Crystal record: Hg2Be2S3Te (P4mm)

Hg2Be2S3Te was built from Pb2Cd2S3Te (P4mm; itself made from PbS by substitution) by replacing Pb by Hg, then replacing Cd by Be.

How was it computed?
VASP relaxed the cell in r2SCAN, with PBE PAW potentials (Be, S, Te, Hg), a 450 eV cutoff, Gaussian smearing of 0.1 eV. A copy was also relaxed with PBEsol (VASP).

Computing times, on virtual CPUs of a shared Intel Xeon server
Method | k-points | One run
r2SCAN (VASP) | 11×11×4 | 5.5 min on 2 CPUs
PBEsol (VASP) | 11×11×4 | 2.3 min on 1 CPU
r2SCAN-L (VASP) | 11×11×4 | 4 min on 2 CPUs
HSE06 (VASP) | 10×10×4 | 19 min on 16 CPUs
One run is the wall time to compute the 8-atom cell from scratch, at fixed geometry with those k-points, plus any analysis of its bands, orbitals and charges, which differs between methods. HSE06 (VASP) takes its exact exchange from every second k-point along each axis.

An atom moved by 1.2 Å as the cell relaxed, so its bonds may not be those that it was built with. The cell's proportions changed by 50% as it relaxed. A machine-learned potential finds that this structure, once disturbed, distorts and gains at least 196 meV per atom. The formation energy's elemental references include the S8 molecule. Optical values are for the mean permittivity over polarisations, from direct transitions, broadened by 0.1 eV or more, and lack excitons, local fields and phonons. They have a k-mesh of their own (18×18×8), which can leave them a few per cent off. Free electrons have Gaussian fillings of 0.2 eV here, and an assumed damping of 0.1 eV. In tests on known metals, the reflectance of orange or red light was typically 5 points off, but up to 30 in coloured ones such as copper and gold.

What does the calculation predict?
Property | r2SCAN | PBEsol
Formation energy (eV/atom) | −0.231 | −0.217
Volume per atom (Å³) | 20.60 | 19.57
Reflectance at 589 nm (%) | 35.2 | 36.5
Refractive index at 589 nm | 1.76 | 2.51

It has no band gap in r2SCAN, and the states at the Fermi level are mainly S p. It has none in HSE06 either.

What is known of its stability?
At 0 K, the machine-learned potential PET-OMat-S finds it unstable, with imaginary vibration at the zone centre (down to 244i cm⁻¹).

Where are the atoms?
data_Hg2Be2S3Te
_symmetry_space_group_name_H-M 'P4mm'
_symmetry_Int_Tables_number 99
_cell_length_a 3.236
_cell_length_b 3.236
_cell_length_c 15.738
_cell_angle_alpha 90
_cell_angle_beta 90
_cell_angle_gamma 90
loop_
_atom_site_label
_atom_site_fract_x
_atom_site_fract_y
_atom_site_fract_z
S1 0.5 0.5 0.612
S2 0 0 0.7778
S3 0.5 0.5 0.9468
Be1 0 0 0.9097
Be2 0.5 0.5 0.7461
Te1 0 0 0.3499
Hg1 0.5 0.5 0.1346
Hg2 0 0 0.523